Relaxed structures: AlSb

In AlSb, one Sb atom in 16 was replaced by Cl or Br. All runs used one cell of 32 atoms, in which the atoms and the lattice relaxed.

AlSb (F-43m), relaxed in r2SCAN+D3(BJ)-ATM:
{"group": "F-43m", "cell": {"a": 6.152}, "sites": [["Al", "4a", 0, 0, 0], ["Sb", "4c", 0.25, 0.25, 0.25]]}

Cl substituting for Sb in AlSb (F-43m), 1 in 16, relaxed in r2SCAN:
{"group": "I-43m", "cell": {"a": 12.348}, "sites": [["Al", "8c", 0.1268, 0.1268, 0.1268], ["Al", "24g", 0.1245, 0.3746, 0.3746], ["Cl", "2a", 0, 0, 0], ["Sb", "6b", 0, 0, 0.5], ["Sb", "24g", 0.0006, 0.2494, 0.7506]]}

Cl substituting for Sb in AlSb (F-43m), 1 in 16, relaxed in PBEsol:
{"group": "I-43m", "cell": {"a": 12.302}, "sites": [["Al", "8c", 0.1256, 0.1256, 0.1256], ["Al", "24g", 0.1245, 0.3745, 0.3745], ["Cl", "2a", 0, 0, 0], ["Sb", "6b", 0, 0, 0.5], ["Sb", "24g", 0.0006, 0.2492, 0.7508]]}

Cl substituting for Sb in AlSb (F-43m), 1 in 16, relaxed in r2SCAN+D3(BJ)-ATM:
{"group": "I-43m", "cell": {"a": 12.296}, "sites": [["Al", "8c", 0.1265, 0.1265, 0.1265], ["Al", "24g", 0.1245, 0.3746, 0.3746], ["Cl", "2a", 0, 0, 0], ["Sb", "6b", 0, 0, 0.5], ["Sb", "24g", 0.0006, 0.2493, 0.7507]]}

Cl substituting for Sb in AlSb (F-43m), 1 in 16, relaxed in HSE06:
{"group": "I-43m", "cell": {"a": 12.331}, "sites": [["Al", "8c", 0.1264, 0.1264, 0.1264], ["Al", "24g", 0.1246, 0.3747, 0.3747], ["Cl", "2a", 0, 0, 0], ["Sb", "6b", 0, 0, 0.5], ["Sb", "24g", 0.0005, 0.2495, 0.7505]]}

Br substituting for Sb in AlSb (F-43m), 1 in 16, spin-polarized, relaxed in r2SCAN:
{"group": "I-43m", "cell": {"a": 12.374}, "sites": [["Al", "8c", 0.131, 0.131, 0.131], ["Al", "24g", 0.1244, 0.375, 0.375], ["Br", "2a", 0, 0, 0], ["Sb", "6b", 0, 0, 0.5], ["Sb", "24g", 0.0008, 0.2504, 0.7496]]}

Br substituting for Sb in AlSb (F-43m), 1 in 16, spin-polarized, relaxed in PBEsol (doubtful):
{"group": "I-43m", "cell": {"a": 12.348}, "sites": [["Al", "8c", 0.1316, 0.1316, 0.1316], ["Al", "24g", 0.124, 0.3747, 0.3747], ["Br", "2a", 0, 0, 0], ["Sb", "6b", 0, 0, 0.5], ["Sb", "24g", 0.0021, 0.2502, 0.7498]]}

Br substituting for Sb in AlSb (F-43m), 1 in 16, spin-polarized, relaxed in r2SCAN+D3(BJ)-ATM:
{"group": "I-43m", "cell": {"a": 12.323}, "sites": [["Al", "8c", 0.1309, 0.1309, 0.1309], ["Al", "24g", 0.1243, 0.3749, 0.3749], ["Br", "2a", 0, 0, 0], ["Sb", "6b", 0, 0, 0.5], ["Sb", "24g", 0.0009, 0.2503, 0.7497]]}
